Relaxed structures: C6H12S2

Hydrostatic pressure was applied to C6H12S2. The atoms and the lattice relaxed at each pressure.

C6H12S2 (P-1), at 0.5 GPa, relaxed in HSE06+D3 (VASP):
{"group": "P-1", "cell": {"a": 4.473, "b": 9.263, "c": 10.198, "alpha": 110.84, "beta": 99.94, "gamma": 91.77}, "sites": [["C", "2i", 0.0511, 0.1062, 0.2839], ["C", "2i", 0.0765, 0.7724, 0.6005], ["C", "2i", 0.1598, 0.3336, 0.5255], ["C", "2i", 0.1919, 0.9711, 0.8499], ["C", "2i", 0.2694, 0.6861, 0.1187], ["C", "2i", 0.4234, 0.6267, 0.2287], ["H", "2i", 0.0351, 0.6338, 0.0766], ["H", "2i", 0.0566, 0.4283, 0.5961], ["H", "2i", 0.1099, 0.0643, 0.9317], ["H", "2i", 0.1463, 0.0193, 0.3248], ["H", "2i", 0.202, 0.6973, 0.6475], ["H", "2i", 0.2405, 0.1612, 0.2579], ["H", "2i", 0.2434, 0.8289, 0.5627], ["H", "2i", 0.2714, 0.8119, 0.1607], ["H", "2i", 0.2724, 0.8865, 0.8965], ["H", "2i", 0.3383, 0.3844, 0.4896], ["H", "2i", 0.3888, 0.021, 0.8251], ["H", "2i", 0.3891, 0.6538, 0.0288], ["S", "2i", 0.337, 0.2322, 0.6336], ["S", "2i", 0.3682, 0.4455, 0.2124]]}

C6H12S2 (P-1), at 0.5 GPa, relaxed in rVV10 (our DFT code):
{"group": "P-1", "cell": {"a": 4.406, "b": 9.117, "c": 10.062, "alpha": 109.02, "beta": 99.23, "gamma": 91.35}, "sites": [["C", "2i", 0.0465, 0.1087, 0.2838], ["C", "2i", 0.0836, 0.7715, 0.5976], ["C", "2i", 0.1576, 0.3316, 0.5264], ["C", "2i", 0.2017, 0.9623, 0.8494], ["C", "2i", 0.2721, 0.6914, 0.1081], ["C", "2i", 0.4191, 0.633, 0.2247], ["H", "2i", 0.042, 0.6328, 0.0588], ["H", "2i", 0.0549, 0.4289, 0.5969], ["H", "2i", 0.12, 0.0554, 0.9329], ["H", "2i", 0.1431, 0.0167, 0.3229], ["H", "2i", 0.2141, 0.6926, 0.6436], ["H", "2i", 0.2393, 0.1654, 0.2565], ["H", "2i", 0.2511, 0.8305, 0.5575], ["H", "2i", 0.2557, 0.8176, 0.1468], ["H", "2i", 0.2808, 0.8725, 0.8952], ["H", "2i", 0.343, 0.3798, 0.4877], ["H", "2i", 0.4033, 0.0116, 0.8226], ["H", "2i", 0.4139, 0.6651, 0.0234], ["S", "2i", 0.3332, 0.2251, 0.6402], ["S", "2i", 0.3551, 0.4506, 0.2185]]}

C6H12S2 (P-1), at 0.5 GPa, relaxed in r2SCAN+D3(BJ) (our DFT code):
{"group": "P-1", "cell": {"a": 4.359, "b": 9.202, "c": 10.209, "alpha": 110.78, "beta": 99.35, "gamma": 92.06}, "sites": [["C", "2i", 0.0569, 0.1046, 0.2836], ["C", "2i", 0.0771, 0.7723, 0.6022], ["C", "2i", 0.1631, 0.3338, 0.5239], ["C", "2i", 0.19, 0.9728, 0.8503], ["C", "2i", 0.2635, 0.6834, 0.1172], ["C", "2i", 0.4158, 0.6257, 0.2289], ["H", "2i", 0.0243, 0.63, 0.0747], ["H", "2i", 0.0588, 0.4308, 0.5933], ["H", "2i", 0.1054, 0.0662, 0.9322], ["H", "2i", 0.1502, 0.0173, 0.3252], ["H", "2i", 0.2002, 0.6964, 0.6501], ["H", "2i", 0.2526, 0.8284, 0.5653], ["H", "2i", 0.2537, 0.1595, 0.2582], ["H", "2i", 0.2647, 0.8099, 0.1574], ["H", "2i", 0.2697, 0.8869, 0.8961], ["H", "2i", 0.3525, 0.3822, 0.4887], ["H", "2i", 0.39, 0.65, 0.0282], ["H", "2i", 0.3931, 0.0227, 0.8254], ["S", "2i", 0.3339, 0.2314, 0.6347], ["S", "2i", 0.3518, 0.4435, 0.2164]]}

C6H12S2 (P-1), at 1 GPa, relaxed in HSE06+D3 (VASP):
{"group": "P-1", "cell": {"a": 4.41, "b": 9.091, "c": 10.11, "alpha": 110.7, "beta": 99.6, "gamma": 91.98}, "sites": [["C", "2i", 0.0488, 0.1043, 0.2832], ["C", "2i", 0.0815, 0.7738, 0.5997], ["C", "2i", 0.1573, 0.3338, 0.5269], ["C", "2i", 0.1954, 0.9713, 0.8522], ["C", "2i", 0.263, 0.6858, 0.1166], ["C", "2i", 0.4207, 0.6259, 0.2272], ["H", "2i", 0.0255, 0.6324, 0.0756], ["H", "2i", 0.0524, 0.4296, 0.5985], ["H", "2i", 0.1142, 0.0666, 0.9349], ["H", "2i", 0.1416, 0.0141, 0.3229], ["H", "2i", 0.2095, 0.697, 0.6462], ["H", "2i", 0.2433, 0.1608, 0.2586], ["H", "2i", 0.2499, 0.8326, 0.5618], ["H", "2i", 0.2644, 0.8137, 0.1584], ["H", "2i", 0.2699, 0.8833, 0.8982], ["H", "2i", 0.3379, 0.3863, 0.4905], ["H", "2i", 0.3829, 0.6528, 0.0253], ["H", "2i", 0.399, 0.0205, 0.8284], ["S", "2i", 0.3375, 0.2302, 0.6349], ["S", "2i", 0.3668, 0.4413, 0.2115]]}

C6H12S2 (P-1), at 1 GPa, relaxed in rVV10 (our DFT code):
{"group": "P-1", "cell": {"a": 4.333, "b": 8.985, "c": 10.052, "alpha": 109.11, "beta": 99.11, "gamma": 91.44}, "sites": [["C", "2i", 0.047, 0.1057, 0.2835], ["C", "2i", 0.0875, 0.7739, 0.5976], ["C", "2i", 0.1559, 0.3313, 0.5269], ["C", "2i", 0.2021, 0.9637, 0.8512], ["C", "2i", 0.268, 0.6892, 0.1065], ["C", "2i", 0.4169, 0.6312, 0.2237], ["H", "2i", 0.0332, 0.6305, 0.0582], ["H", "2i", 0.05, 0.4298, 0.5972], ["H", "2i", 0.119, 0.058, 0.9351], ["H", "2i", 0.1416, 0.0112, 0.3216], ["H", "2i", 0.2209, 0.6941, 0.6434], ["H", "2i", 0.2457, 0.1637, 0.2585], ["H", "2i", 0.2531, 0.8173, 0.1443], ["H", "2i", 0.2571, 0.8349, 0.558], ["H", "2i", 0.2772, 0.871, 0.8957], ["H", "2i", 0.3447, 0.3807, 0.4887], ["H", "2i", 0.4104, 0.0134, 0.8264], ["H", "2i", 0.4108, 0.6609, 0.021], ["S", "2i", 0.3334, 0.2239, 0.641], ["S", "2i", 0.3532, 0.4462, 0.2179]]}

C6H12S2 (P-1), at 1 GPa, relaxed in r2SCAN+D3(BJ) (our DFT code):
{"group": "P-1", "cell": {"a": 4.287, "b": 9.06, "c": 10.153, "alpha": 110.77, "beta": 99.17, "gamma": 92.2}, "sites": [["C", "2i", 0.0557, 0.1023, 0.282], ["C", "2i", 0.0812, 0.7742, 0.6025], ["C", "2i", 0.1621, 0.3333, 0.5243], ["C", "2i", 0.194, 0.9739, 0.8531], ["C", "2i", 0.2561, 0.6824, 0.1153], ["C", "2i", 0.4125, 0.6248, 0.2276], ["H", "2i", 0.0122, 0.6289, 0.0743], ["H", "2i", 0.0557, 0.4314, 0.5943], ["H", "2i", 0.1092, 0.0685, 0.9361], ["H", "2i", 0.1485, 0.0125, 0.3224], ["H", "2i", 0.2071, 0.6969, 0.6498], ["H", "2i", 0.257, 0.1588, 0.2577], ["H", "2i", 0.2586, 0.8107, 0.1549], ["H", "2i", 0.2589, 0.8325, 0.5659], ["H", "2i", 0.2714, 0.885, 0.8976], ["H", "2i", 0.3548, 0.3829, 0.4891], ["H", "2i", 0.3816, 0.6472, 0.0247], ["H", "2i", 0.4025, 0.0243, 0.8292], ["S", "2i", 0.3355, 0.2293, 0.6353], ["S", "2i", 0.3504, 0.4396, 0.2153]]}

C6H12S2 (P-1), at 1.5 GPa, relaxed in HSE06+D3 (VASP):
{"group": "P-1", "cell": {"a": 4.349, "b": 8.963, "c": 10.05, "alpha": 110.4, "beta": 99.41, "gamma": 92.11}, "sites": [["C", "2i", 0.0482, 0.1027, 0.2832], ["C", "2i", 0.0838, 0.7746, 0.5991], ["C", "2i", 0.1578, 0.3336, 0.5276], ["C", "2i", 0.1975, 0.9702, 0.8534], ["C", "2i", 0.2584, 0.6857, 0.114], ["C", "2i", 0.4174, 0.6258, 0.2257], ["H", "2i", 0.018, 0.6317, 0.0732], ["H", "2i", 0.0517, 0.4306, 0.5994], ["H", "2i", 0.1171, 0.0668, 0.9367], ["H", "2i", 0.1375, 0.0096, 0.322], ["H", "2i", 0.2133, 0.6965, 0.6455], ["H", "2i", 0.2483, 0.1598, 0.2599], ["H", "2i", 0.2545, 0.8347, 0.5609], ["H", "2i", 0.2596, 0.8151, 0.1549], ["H", "2i", 0.2665, 0.8791, 0.8985], ["H", "2i", 0.3413, 0.3868, 0.4908], ["H", "2i", 0.3804, 0.6521, 0.0223], ["H", "2i", 0.4074, 0.0186, 0.8306], ["S", "2i", 0.339, 0.2285, 0.6363], ["S", "2i", 0.3635, 0.439, 0.2113]]}

C6H12S2 (P-1), at 1.5 GPa, relaxed in rVV10 (our DFT code):
{"group": "P-1", "cell": {"a": 4.279, "b": 8.878, "c": 10.059, "alpha": 109.66, "beta": 99.01, "gamma": 91.42}, "sites": [["C", "2i", 0.0472, 0.1033, 0.2827], ["C", "2i", 0.0901, 0.775, 0.5977], ["C", "2i", 0.1552, 0.332, 0.5277], ["C", "2i", 0.2024, 0.9656, 0.8535], ["C", "2i", 0.2632, 0.6866, 0.106], ["C", "2i", 0.4144, 0.6288, 0.223], ["H", "2i", 0.0218, 0.6305, 0.0608], ["H", "2i", 0.0477, 0.4319, 0.5987], ["H", "2i", 0.1189, 0.0619, 0.938], ["H", "2i", 0.1398, 0.0066, 0.3195], ["H", "2i", 0.2251, 0.6941, 0.6428], ["H", "2i", 0.2504, 0.1621, 0.2595], ["H", "2i", 0.2564, 0.8171, 0.1432], ["H", "2i", 0.262, 0.8372, 0.5589], ["H", "2i", 0.2732, 0.8707, 0.8968], ["H", "2i", 0.3467, 0.3822, 0.49], ["H", "2i", 0.4015, 0.6531, 0.018], ["H", "2i", 0.4163, 0.0148, 0.8304], ["S", "2i", 0.3341, 0.2234, 0.6409], ["S", "2i", 0.3512, 0.4411, 0.2163]]}

C6H12S2 (P-1), at 1.5 GPa, relaxed in r2SCAN+D3(BJ) (our DFT code):
{"group": "P-1", "cell": {"a": 4.234, "b": 8.942, "c": 10.104, "alpha": 110.8, "beta": 99.01, "gamma": 92.27}, "sites": [["C", "2i", 0.055, 0.1002, 0.281], ["C", "2i", 0.084, 0.7757, 0.6024], ["C", "2i", 0.1615, 0.3331, 0.525], ["C", "2i", 0.1967, 0.975, 0.8551], ["C", "2i", 0.2501, 0.6811, 0.1133], ["C", "2i", 0.4093, 0.6238, 0.2264], ["H", "2i", 0.0024, 0.6281, 0.0741], ["H", "2i", 0.0536, 0.4323, 0.5955], ["H", "2i", 0.1121, 0.0707, 0.9391], ["H", "2i", 0.1472, 0.0082, 0.3205], ["H", "2i", 0.2121, 0.6972, 0.6492], ["H", "2i", 0.2551, 0.8111, 0.152], ["H", "2i", 0.2599, 0.1579, 0.2576], ["H", "2i", 0.2632, 0.8356, 0.5659], ["H", "2i", 0.2719, 0.8837, 0.8986], ["H", "2i", 0.3567, 0.3835, 0.4897], ["H", "2i", 0.374, 0.6436, 0.0213], ["H", "2i", 0.4093, 0.0256, 0.8318], ["S", "2i", 0.3365, 0.2278, 0.6364], ["S", "2i", 0.3477, 0.4363, 0.2147]]}
